Relaxed structures: Ti3O5

In Ti3O5, one O atom in 20 (site 1 of 3) was replaced by N, P or S. All runs used one cell of 32 atoms, in which the atoms and the lattice relaxed.

N substituting for O (site 1 of 3) in Ti3O5 (C2/c), 1 in 20, relaxed in r2SCAN:
32
Lattice="-5.0415 -2.5228 0.0037 -2.3516 2.5235 -6.6472 2.6905 -5.0464 -6.6506" pbc="T T T"
O -0.337 -1.559 -11.633
O -2.506 -3.338 -10.983
O -0.024 -4.223 -10.355
Ti -1.018 -2.526 -9.963
O -1.989 -0.789 -9.579
O -4.552 -4.217 -8.941
Ti -0.314 -4.962 -8.527
Ti -5.334 -2.463 -8.511
O -1.698 -3.471 -8.316
Ti -3.047 -4.992 -8.097
Ti -3.061 0.089 -8.099
O 1.196 -4.217 -7.677
O -3.844 -1.697 -7.692
O -1.371 -5.842 -7.042
O -1.359 -0.789 -7.031
Ti -2.368 -2.475 -6.568
Ti -7.376 -0.005 -6.645
O -3.316 -4.265 -6.265
O -3.335 0.818 -6.268
O -0.837 -3.381 -5.641
O -5.904 -0.816 -5.641
Ti -1.632 -5.141 -5.2
Ti -1.659 -0.103 -5.178
N -3.025 -1.547 -4.986
Ti 0.626 -2.606 -4.769
Ti -4.391 -0.107 -4.794
O -0.158 -0.857 -4.321
O -2.729 -4.269 -3.704
Ti -3.68 -2.483 -3.401
O -4.684 -0.792 -2.94
O -2.205 -1.698 -2.278
O -4.353 -3.485 -1.655

N substituting for O (site 1 of 3) in Ti3O5 (C2/c), 1 in 20, relaxed in PBEsol:
32
Lattice="-5.0244 -2.5087 0.0037 -2.3433 2.5089 -6.6245 2.6807 -5.0164 -6.6275" pbc="T T T"
O -0.336 -1.557 -11.595
O -2.503 -3.316 -10.939
O -0.021 -4.194 -10.324
Ti -1.015 -2.513 -9.932
O -1.985 -0.79 -9.545
O -4.536 -4.194 -8.912
Ti -0.313 -4.941 -8.503
Ti -5.322 -2.449 -8.487
O -1.687 -3.45 -8.286
Ti -3.037 -4.962 -8.067
Ti -3.044 0.079 -8.065
O 1.19 -4.196 -7.652
O -3.831 -1.693 -7.666
O -1.365 -5.81 -7.019
O -1.353 -0.79 -7.009
Ti -7.352 -0.005 -6.622
Ti -2.358 -2.466 -6.549
O -3.309 -4.236 -6.238
O -3.324 0.819 -6.242
O -0.829 -3.362 -5.627
O -5.879 -0.809 -5.626
Ti -1.634 -5.099 -5.186
Ti -1.655 -0.095 -5.164
N -3.013 -1.54 -4.968
Ti 0.628 -2.582 -4.75
Ti -4.373 -0.097 -4.772
O -0.162 -0.85 -4.3
O -2.72 -4.24 -3.696
Ti -3.668 -2.468 -3.387
O -4.669 -0.791 -2.927
O -2.196 -1.695 -2.268
O -4.342 -3.459 -1.649

N substituting for O (site 1 of 3) in Ti3O5 (C2/c), 1 in 20, relaxed in HSE06:
32
Lattice="-5.0416 -2.5097 0.0378 -2.302 2.501 -6.6277 2.7372 -5.0231 -6.6759" pbc="T T T"
Ti -4.539 -4.94 -13.176
O -0.325 -1.568 -11.614
O -2.395 -3.365 -10.963
O 0.078 -4.22 -10.429
Ti -0.932 -2.624 -9.882
O -1.914 -0.765 -9.573
O -4.485 -4.175 -8.891
Ti -0.261 -4.823 -8.557
Ti -5.286 -2.393 -8.497
O -1.718 -3.462 -8.277
Ti -3.014 -4.96 -8.073
Ti -3.025 0.1 -8.083
O 1.284 -4.162 -7.694
O -3.785 -1.657 -7.67
O -1.318 -5.782 -7.09
O -1.319 -0.799 -7.053
Ti -2.308 -2.458 -6.508
O -3.26 0.771 -6.281
O -3.275 -4.283 -6.248
O -0.787 -3.358 -5.628
O -5.827 -0.849 -5.603
Ti -1.606 -5.232 -5.216
Ti -1.638 -0.149 -5.208
N -3.004 -1.566 -4.963
Ti 0.64 -2.608 -4.763
Ti -4.33 -0.143 -4.755
O -0.107 -0.878 -4.337
O -2.709 -4.264 -3.7
Ti -3.65 -2.508 -3.334
O -4.642 -0.746 -2.911
O -2.172 -1.676 -2.27
O -4.376 -3.481 -1.638

P substituting for O (site 1 of 3) in Ti3O5 (C2/c), 1 in 20, relaxed in r2SCAN:
32
Lattice="-5.0265 -2.5602 0.0803 -2.2547 2.5844 -6.7547 2.7982 -5.1494 -6.8281" pbc="T T T"
Ti -4.471 -5.114 -13.451
O -0.156 -1.578 -11.872
O -2.354 -3.289 -11.188
O 0.157 -4.272 -10.551
Ti -0.856 -2.546 -10.215
O -1.819 -0.775 -9.764
O -4.415 -4.287 -9.03
Ti -0.152 -5.094 -8.719
Ti -5.154 -2.49 -8.67
O -1.514 -3.63 -8.56
Ti -2.935 -5.072 -8.17
Ti -2.953 0.079 -8.194
O 1.333 -4.31 -7.904
O -3.604 -1.743 -7.934
O -1.267 -5.928 -7.153
O -1.169 -0.746 -7.194
Ti -1.962 -2.518 -6.962
O -3.207 -4.384 -6.401
O -3.234 0.866 -6.354
O -0.662 -3.461 -5.818
O -5.85 -0.692 -5.621
Ti -1.601 -5.157 -5.328
Ti -1.569 0 -5.285
P -3.013 -1.849 -5.105
Ti 0.74 -2.617 -4.834
Ti -4.305 0.041 -4.749
O -0.196 -0.93 -4.311
O -2.682 -4.363 -3.715
Ti -3.876 -2.557 -3.146
O -4.655 -0.762 -2.889
O -2.233 -1.756 -2.183
O -4.337 -3.631 -1.525

P substituting for O (site 1 of 3) in Ti3O5 (C2/c), 1 in 20, relaxed in PBEsol:
32
Lattice="-5.0074 -2.537 0.0798 -2.2507 2.5694 -6.7298 2.7936 -5.1152 -6.8014" pbc="T T T"
Ti 0.537 -2.539 -13.485
O -0.154 -1.566 -11.828
O -2.344 -3.254 -11.147
O 0.178 -4.237 -10.52
Ti -0.84 -2.534 -10.171
O -1.806 -0.768 -9.727
O -4.392 -4.251 -8.993
Ti -0.153 -5.075 -8.701
Ti -5.142 -2.468 -8.649
O -1.505 -3.6 -8.538
Ti -2.913 -5.034 -8.128
Ti -2.941 0.072 -8.149
O 1.325 -4.282 -7.871
O -3.589 -1.738 -7.895
O -1.164 -0.738 -7.156
O -1.258 -5.885 -7.126
Ti -1.945 -2.504 -6.946
O -3.2 -4.33 -6.365
O -3.234 0.864 -6.325
O -0.656 -3.432 -5.794
O -5.833 -0.672 -5.6
Ti -1.594 -5.113 -5.31
Ti -1.551 0.023 -5.263
P -3.011 -1.833 -5.096
Ti 0.744 -2.587 -4.813
Ti -4.301 0.055 -4.716
O -0.212 -0.941 -4.297
O -2.658 -4.308 -3.709
Ti -3.858 -2.542 -3.133
O -4.646 -0.758 -2.882
O -2.219 -1.757 -2.184
O -4.319 -3.598 -1.511

P substituting for O (site 1 of 3) in Ti3O5 (C2/c), 1 in 20, relaxed in HSE06:
32
Lattice="-5.0453 -2.5435 0.131 -2.1928 2.5622 -6.7816 2.868 -5.0995 -6.9021" pbc="T T T"
Ti -4.254 -4.952 -13.455
O -0.048 -1.602 -11.956
O -2.251 -3.308 -11.255
O 0.197 -4.245 -10.579
Ti -0.865 -2.397 -10.325
O -1.818 -0.749 -9.707
O -4.369 -4.207 -9.037
Ti -0.026 -4.982 -8.807
O -1.438 -3.594 -8.604
Ti -5.096 -2.436 -8.634
Ti -2.859 -4.96 -8.24
Ti -2.906 0.113 -8.201
O 1.449 -4.228 -8.018
O -3.571 -1.678 -7.904
O -1.146 -5.836 -7.303
O -1.098 -0.737 -7.25
Ti -1.897 -2.527 -6.918
O -3.096 -4.38 -6.475
O -3.132 0.813 -6.396
O -0.593 -3.448 -5.884
O -5.767 -0.721 -5.615
Ti -1.553 -5.247 -5.447
Ti -1.536 -0.059 -5.392
P -2.929 -1.881 -5.055
Ti 0.763 -2.726 -4.786
Ti -4.218 -0.008 -4.725
O -0.171 -0.882 -4.316
O -2.739 -4.38 -3.636
Ti -3.934 -2.545 -3.152
O -4.649 -0.747 -2.881
O -2.217 -1.695 -2.164
O -4.338 -3.604 -1.5

S substituting for O (site 1 of 3) in Ti3O5 (C2/c), 1 in 20, relaxed in r2SCAN:
32
Lattice="-5.0237 -2.5545 0.0755 -2.2606 2.5796 -6.7511 2.7907 -5.1391 -6.8192" pbc="T T T"
Ti -4.497 -5.094 -13.463
O -0.181 -1.594 -11.87
O -2.379 -3.286 -11.179
O 0.174 -4.264 -10.546
Ti -0.854 -2.55 -10.19
O -1.822 -0.766 -9.769
O -4.406 -4.284 -9.036
Ti -0.167 -5.106 -8.718
O -1.512 -3.615 -8.556
Ti -5.189 -2.513 -8.644
Ti -2.924 -5.086 -8.201
Ti -2.951 0.046 -8.174
O 1.32 -4.309 -7.891
O -3.637 -1.753 -7.895
O -1.221 -0.776 -7.176
O -1.275 -5.921 -7.146
Ti -2.031 -2.599 -6.958
O -3.216 -4.341 -6.41
O -3.247 0.853 -6.337
O -0.697 -3.429 -5.804
O -5.839 -0.707 -5.611
Ti -1.641 -5.122 -5.304
Ti -1.558 0.066 -5.261
S -3.006 -1.781 -5.087
Ti 0.752 -2.578 -4.858
Ti -4.324 0.129 -4.756
O -0.173 -0.884 -4.351
O -2.67 -4.317 -3.711
Ti -3.794 -2.642 -3.128
O -4.618 -0.777 -2.92
O -2.212 -1.762 -2.194
O -4.351 -3.621 -1.519

S substituting for O (site 1 of 3) in Ti3O5 (C2/c), 1 in 20, relaxed in PBEsol:
32
Lattice="-5.017 -2.5344 0.0745 -2.2594 2.5609 -6.7204 2.787 -5.1006 -6.787" pbc="T T T"
O -0.173 -1.575 -11.814
O -2.374 -3.246 -11.13
O 0.175 -4.237 -10.502
Ti -0.844 -2.519 -10.146
O -1.829 -0.763 -9.72
O -4.395 -4.259 -8.99
Ti -0.165 -5.078 -8.694
Ti -5.189 -2.51 -8.621
O -1.51 -3.586 -8.524
Ti -2.907 -5.05 -8.146
Ti -2.947 0.033 -8.127
O 1.315 -4.283 -7.852
O -3.642 -1.747 -7.852
O -1.268 -5.872 -7.112
O -1.223 -0.774 -7.138
Ti -2.04 -2.586 -6.929
Ti -2.241 -7.611 -6.682
O -3.22 -4.295 -6.364
O -3.244 0.85 -6.305
O -0.69 -3.4 -5.773
O -5.823 -0.692 -5.584
Ti -1.629 -5.077 -5.287
Ti -1.548 0.078 -5.264
S -3.002 -1.766 -5.059
Ti 0.743 -2.551 -4.826
Ti -4.323 0.133 -4.719
O -0.184 -0.884 -4.341
O -2.664 -4.278 -3.698
Ti -3.805 -2.611 -3.113
O -4.623 -0.778 -2.907
O -2.208 -1.758 -2.193
O -4.341 -3.591 -1.508
